Relaxed structures: NaI

In NaI, a fraction x of the Na atoms was replaced by Li. Every composition used one cell of 8 atoms with 4 of these sites, and the atoms and the lattice relaxed.

NaI (Fm-3m), relaxed in rSCAN (GPAW):
{"group": "Fm-3m", "cell": {"a": 6.467}, "sites": [["I", "4b", 0, 0, 0.5], ["Na", "4a", 0, 0, 0]]}

NaI (Fm-3m), relaxed in PBE+D3 (SIESTA):
{"group": "Fm-3m", "cell": {"a": 6.406}, "sites": [["I", "4b", 0, 0, 0.5], ["Na", "4a", 0, 0, 0]]}

Na3LiI4 (Pm-3m), unstable to distortion according to a learned potential, relaxed in PBEsol (VASP):
{"group": "Pm-3m", "cell": {"a": 6.302}, "sites": [["I", "1b", 0.5, 0.5, 0.5], ["I", "3d", 0, 0, 0.5], ["Li", "1a", 0, 0, 0], ["Na", "3c", 0, 0.5, 0.5]]}

Na3LiI4 (Pm-3m), unstable to distortion according to a learned potential, relaxed in PBE (Quantum ESPRESSO):
{"group": "Pm-3m", "cell": {"a": 6.426}, "sites": [["I", "1b", 0.5, 0.5, 0.5], ["I", "3d", 0, 0, 0.5], ["Li", "1a", 0, 0, 0], ["Na", "3c", 0, 0.5, 0.5]]}

Na3LiI4 (Pm-3m), unstable to distortion according to a learned potential, relaxed in rSCAN (GPAW):
{"group": "Pm-3m", "cell": {"a": 6.375}, "sites": [["I", "1b", 0.5, 0.5, 0.5], ["I", "3d", 0, 0, 0.5], ["Li", "1a", 0, 0, 0], ["Na", "3c", 0, 0.5, 0.5]]}

Na3LiI4 (Pm-3m), unstable to distortion according to a learned potential, relaxed in PBE+D3 (SIESTA):
{"group": "Pm-3m", "cell": {"a": 6.31}, "sites": [["I", "1b", 0.5, 0.5, 0.5], ["I", "3d", 0, 0, 0.5], ["Li", "1a", 0, 0, 0], ["Na", "3c", 0, 0.5, 0.5]]}

NaLi3I4 (Pm-3m), relaxed in PBEsol (VASP):
{"group": "Pm-3m", "cell": {"a": 6.054}, "sites": [["I", "1a", 0, 0, 0], ["I", "3c", 0, 0.5, 0.5], ["Li", "3d", 0, 0, 0.5], ["Na", "1b", 0.5, 0.5, 0.5]]}

NaLi3I4 (Pm-3m), relaxed in PBE (Quantum ESPRESSO):
{"group": "Pm-3m", "cell": {"a": 6.175}, "sites": [["I", "1a", 0, 0, 0], ["I", "3c", 0, 0.5, 0.5], ["Li", "3d", 0, 0, 0.5], ["Na", "1b", 0.5, 0.5, 0.5]]}

NaLi3I4 (Pm-3m), relaxed in rSCAN (GPAW):
{"group": "Pm-3m", "cell": {"a": 6.161}, "sites": [["I", "1a", 0, 0, 0], ["I", "3c", 0, 0.5, 0.5], ["Li", "3d", 0, 0, 0.5], ["Na", "1b", 0.5, 0.5, 0.5]]}

NaLi3I4 (Pm-3m), relaxed in PBE+D3 (SIESTA):
{"group": "Pm-3m", "cell": {"a": 6.091}, "sites": [["I", "1a", 0, 0, 0], ["I", "3c", 0, 0.5, 0.5], ["Li", "3d", 0, 0, 0.5], ["Na", "1b", 0.5, 0.5, 0.5]]}

LiI (Fm-3m), relaxed in rSCAN (GPAW):
{"group": "Fm-3m", "cell": {"a": 6.031}, "sites": [["I", "4b", 0, 0, 0.5], ["Li", "4a", 0, 0, 0]]}
